Computed properties of Pd2CuGe (Fm-3m)

Pd2CuGe was built from Ni2CuSn (Fm-3m) by replacing Ni by Pd, then replacing Sn by Ge.

Method
r2SCAN: meta-GGA DFT (VASP), gave the structure
HSE06: hybrid DFT (VASP), at the r2SCAN geometry
PBEsol: plane-wave DFT (VASP), relaxed for itself
RPA@r2SCAN: random-phase approximation (VASP), at the r2SCAN geometry

Computing times, on virtual CPUs of a shared Intel Xeon server
Method | k-points | One run
r2SCAN (VASP) | 10×10×10 | not given
r2SCAN (GPAW) | 10×10×10 | 6 min on 2 CPUs
PBEsol (VASP) | 10×10×10 | not given
TPSS (VASP) | 10×10×10 | not given
HSE06 (VASP) | 8×8×8 | not given
HSE12s (VASP) | 8×8×8 | not given
RPA@r2SCAN (VASP) | n/a | not given
One run is the wall time to compute the 4-atom cell from scratch, at fixed geometry with those k-points, plus any analysis of its bands, orbitals and charges, which differs between methods. HSE06 (VASP) takes its exact exchange from every second k-point along each axis. The RPA's time for a cell covers about twenty starts of its program, on the primitive cell and several k-meshes, which count as one run.

A machine-learned potential finds that this structure, once disturbed, distorts and gains at least 5 meV per atom. The RPA's numerical error is about 5 meV per atom in a crystal with a clear gap and 15 in one without, or at times three times that, so it doesn't resolve smaller differences. The Fermi velocity is from interpolated bands, which at times puts it 10 to 20% too low. HSE06 tends to make a metal's bands too wide and its moments too large, so a GGA is often nearer to measurement. The density of states is a broadened average over interpolated bands, and can be 20% or more from the value at the Fermi level itself.

Structure
The crystal is cubic (Fm-3m). Its primitive cell in extended XYZ format, in Å:
4
Lattice="0 3.031 3.031 3.031 0 3.031 3.031 3.031 0" pbc="T T T"
Pd 1.515 1.515 1.515
Pd 4.546 4.546 4.546
Cu 0 0 0
Ge 3.031 3.031 3.031

Properties
Property | r2SCAN | HSE06 | PBEsol | RPA@r2SCAN
Formation energy (eV/atom) | −0.304 | n/a | −0.346 | −0.365
Volume per atom (Å³) | 13.92 | n/a | 13.67 | n/a
Density of states at E_F (states/eV per atom) | 0.41 | 0.32 | 0.46 | n/a
Highest phonon at Γ (cm⁻¹) | n/a | n/a | 196 | n/a
Mean Fermi velocity (10⁵ m/s) | 8.0 | 10.4 | 7.3 | n/a

It has no band gap in r2SCAN. It has none in HSE06 or HSE12s either.

Stability
At 0 K, PBEsol finds almost no stiffness against one strain, though BEEF-vdW in the program VASP finds no imaginary vibration at the zone centre.